Relaxed structures: CaNi4Sn2

In CaNi4Sn2, one Sn atom in 8 was replaced by Ga or Bi. All runs used one cell of 28 atoms, in which the atoms and the lattice relaxed.

CaNi4Sn2 (I4/mcm), relaxed in r2SCAN:
{"group": "I4/mcm", "cell": {"a": 7.642, "c": 7.789}, "sites": [["Ca", "4a", 0, 0, 0.25], ["Ni", "16l", 0.1388, 0.3612, 0.3352], ["Sn", "8h", 0.1589, 0.3411, 0]]}

CaNi4Sn2 (I4/mcm), relaxed in PBEsol:
{"group": "I4/mcm", "cell": {"a": 7.593, "c": 7.772}, "sites": [["Ca", "4a", 0, 0, 0.25], ["Ni", "16l", 0.1396, 0.3604, 0.3345], ["Sn", "8h", 0.1584, 0.3416, 0]]}

CaNi4Sn2 (I4/mcm), relaxed in r2SCAN+SOC:
{"group": "I4/mcm", "cell": {"a": 7.643, "c": 7.787}, "sites": [["Ca", "4a", 0, 0, 0.25], ["Ni", "16l", 0.1388, 0.3612, 0.3352], ["Sn", "8h", 0.1589, 0.3411, 0]]}

Ga substituting for Sn in CaNi4Sn2 (I4/mcm), 1 in 8, relaxed in r2SCAN:
{"group": "Amm2", "cell": {"a": 7.723, "b": 10.78, "c": 10.759}, "sites": [["Ca", "8f", 0.2567, 0.2499, 0.2492], ["Ga", "2b", 0.5, 0, 0.3545], ["Ni", "4c", 0.165, 0, 0.6253], ["Ni", "4c", 0.1718, 0, 0.3723], ["Ni", "4c", 0.3355, 0, 0.8474], ["Ni", "4c", 0.3392, 0, 0.1616], ["Ni", "8f", 0.1667, 0.1257, 0.0015], ["Ni", "8f", 0.3381, 0.1486, 0.4954], ["Sn", "2a", 0, 0, 0.1706], ["Sn", "2a", 0, 0, 0.8304], ["Sn", "2b", 0.5, 0, 0.6454], ["Sn", "4d", 0, 0.1697, 0.4988], ["Sn", "4e", 0.5, 0.1478, 0.002]]}

Ga substituting for Sn in CaNi4Sn2 (I4/mcm), 1 in 8, relaxed in PBEsol:
{"group": "Amm2", "cell": {"a": 7.703, "b": 10.724, "c": 10.688}, "sites": [["Ca", "8f", 0.2569, 0.25, 0.2492], ["Ga", "2b", 0.5, 0, 0.3554], ["Ni", "4c", 0.1656, 0, 0.6251], ["Ni", "4c", 0.1723, 0, 0.3725], ["Ni", "4c", 0.335, 0, 0.8464], ["Ni", "4c", 0.3386, 0, 0.1623], ["Ni", "8f", 0.1672, 0.1258, 0.0015], ["Ni", "8f", 0.3375, 0.1502, 0.4955], ["Sn", "2a", 0, 0, 0.1709], ["Sn", "2a", 0, 0, 0.8302], ["Sn", "2b", 0.5, 0, 0.6444], ["Sn", "4d", 0, 0.17, 0.4986], ["Sn", "4e", 0.5, 0.147, 0.0021]]}

Ga substituting for Sn in CaNi4Sn2 (I4/mcm), 1 in 8, relaxed in r2SCAN+SOC:
{"group": "Amm2", "cell": {"a": 7.719, "b": 10.782, "c": 10.762}, "sites": [["Ca", "8f", 0.2567, 0.2499, 0.2492], ["Ga", "2b", 0.5, 0, 0.3545], ["Ni", "4c", 0.1649, 0, 0.6254], ["Ni", "4c", 0.1717, 0, 0.3722], ["Ni", "4c", 0.3355, 0, 0.8475], ["Ni", "4c", 0.3392, 0, 0.1615], ["Ni", "8f", 0.1667, 0.1257, 0.0015], ["Ni", "8f", 0.3381, 0.1485, 0.4954], ["Sn", "2a", 0, 0, 0.1705], ["Sn", "2a", 0, 0, 0.8305], ["Sn", "2b", 0.5, 0, 0.6455], ["Sn", "4d", 0, 0.1697, 0.4987], ["Sn", "4e", 0.5, 0.1479, 0.002]]}

Bi substituting for Sn in CaNi4Sn2 (I4/mcm), 1 in 8, relaxed in r2SCAN:
{"group": "Amm2", "cell": {"a": 7.795, "b": 10.961, "c": 10.751}, "sites": [["Bi", "2b", 0.5, 0, 0.3389], ["Ca", "8f", 0.2482, 0.2486, 0.7498], ["Ni", "4c", 0.162, 0, 0.3653], ["Ni", "4c", 0.1659, 0, 0.6365], ["Ni", "4c", 0.3322, 0, 0.1316], ["Ni", "4c", 0.3337, 0, 0.8637], ["Ni", "8f", 0.163, 0.1408, 0.9992], ["Ni", "8f", 0.3347, 0.143, 0.5027], ["Sn", "2a", 0, 0, 0.1589], ["Sn", "2a", 0, 0, 0.8408], ["Sn", "2b", 0.5, 0, 0.6602], ["Sn", "4d", 0, 0.1595, 0.5012], ["Sn", "4e", 0.5, 0.1584, 0.9989]]}

Bi substituting for Sn in CaNi4Sn2 (I4/mcm), 1 in 8, relaxed in PBEsol:
{"group": "Amm2", "cell": {"a": 7.779, "b": 10.907, "c": 10.664}, "sites": [["Bi", "2b", 0.5, 0, 0.3397], ["Ca", "8f", 0.2481, 0.2487, 0.7498], ["Ni", "4c", 0.163, 0, 0.3644], ["Ni", "4c", 0.1669, 0, 0.6371], ["Ni", "4c", 0.3312, 0, 0.1326], ["Ni", "4c", 0.3328, 0, 0.8631], ["Ni", "8f", 0.1635, 0.142, 0.9992], ["Ni", "8f", 0.3342, 0.1439, 0.5025], ["Sn", "2a", 0, 0, 0.1582], ["Sn", "2a", 0, 0, 0.8412], ["Sn", "2b", 0.5, 0, 0.6597], ["Sn", "4d", 0, 0.1588, 0.5012], ["Sn", "4e", 0.5, 0.1578, 0.999]]}

Bi substituting for Sn in CaNi4Sn2 (I4/mcm), 1 in 8, relaxed in r2SCAN+SOC:
{"group": "Amm2", "cell": {"a": 7.793, "b": 10.962, "c": 10.754}, "sites": [["Bi", "2b", 0.5, 0, 0.3383], ["Ca", "8f", 0.2482, 0.2486, 0.7497], ["Ni", "4c", 0.1619, 0, 0.365], ["Ni", "4c", 0.1658, 0, 0.6369], ["Ni", "4c", 0.3322, 0, 0.1312], ["Ni", "4c", 0.3337, 0, 0.864], ["Ni", "8f", 0.163, 0.1412, 0.9993], ["Ni", "8f", 0.3346, 0.1427, 0.5028], ["Sn", "2a", 0, 0, 0.1587], ["Sn", "2a", 0, 0, 0.8411], ["Sn", "2b", 0.5, 0, 0.6605], ["Sn", "4d", 0, 0.1592, 0.5012], ["Sn", "4e", 0.5, 0.1587, 0.9988]]}
